Crystal record: AlNbO4 (P2)

The starting structure is that of GeO2 (P3_121), with Ge replaced by equal parts of Al and Nb in one ordered arrangement.

How was it computed?
The geometry is from r2SCAN (our DFT code, 500 eV cutoff) under symmetry constraints. Values from PBEsol (our DFT code) and the machine-learned potential MACE-MPA-0 follow a separate relaxation.

Computing times, on virtual CPUs of a shared Intel Xeon server
Method | k-points | One run
r2SCAN (our DFT code) | 4×4×3 | 2.2 min on 1 CPU
r2SCAN (VASP) | 4×4×3 | not given
PBEsol (our DFT code) | 4×4×3 | 1.8 min on 1 CPU
r2SCAN+D3(BJ) (our DFT code) | 4×4×3 | 72 s on 1 CPU
HSE06 (our DFT code) | 4×4×3 | 3.1 min on 2 CPUs
B3PW91 (VASP) | 2×2×1 | not given
MACE-MPA-0 | n/a | under 1 s on 1 CPU
One run is the wall time to compute the 18-atom cell from scratch, at fixed geometry with those k-points, plus any analysis of its bands, orbitals and charges, which differs between methods.

Where are the atoms?
The crystal is monoclinic (P2). Its primitive cell in fractional coordinates:
a, b, c = 5.923, 5.332, 9.629 Å; α, β, γ = 90°, 93.21°, 90°
O 0.7227 0.6473 0.0545
O 0.0835 0.5739 0.2761
O 0.4238 0.2703 0.1438
O 0.9681 0.0847 0.1906
O 0.2871 0.1569 0.4143
O 0.6401 0.7732 0.363
O 0.7129 0.1569 0.5857
O 0.0319 0.0847 0.8094
O 0.3599 0.7732 0.637
O 0.9165 0.5739 0.7239
O 0.2773 0.6473 0.9455
O 0.5762 0.2703 0.8562
Al 0.5 0.4305 0
Al 0.2014 0.2751 0.2458
Al 0.7986 0.2751 0.7542
Nb 0.8481 0.7738 0.2152
Nb 0.5 0.9591 0.5
Nb 0.1519 0.7738 0.7848

What does the calculation predict?
Property | Method and value
Formation energy (eV/atom) | r2SCAN gives −2.913, PBEsol gives −2.706, MACE-MPA-0 gives −2.832
Mean static permittivity | PBEsol gives 5.5
Bulk modulus (GPa) | PBEsol gives 6, MACE-MPA-0 gives 18
Mean electronic permittivity | PBEsol gives 2.88

TASK in the program GPAW has no result, as it didn't converge within the allowed steps.

What has been measured?
A sample of this composition has been made, with a cell that fits C2/m (Powder Diffraction, 1991).

What is known of its stability?
At 0 K, PBEsol finds no imaginary vibration at the zone centre.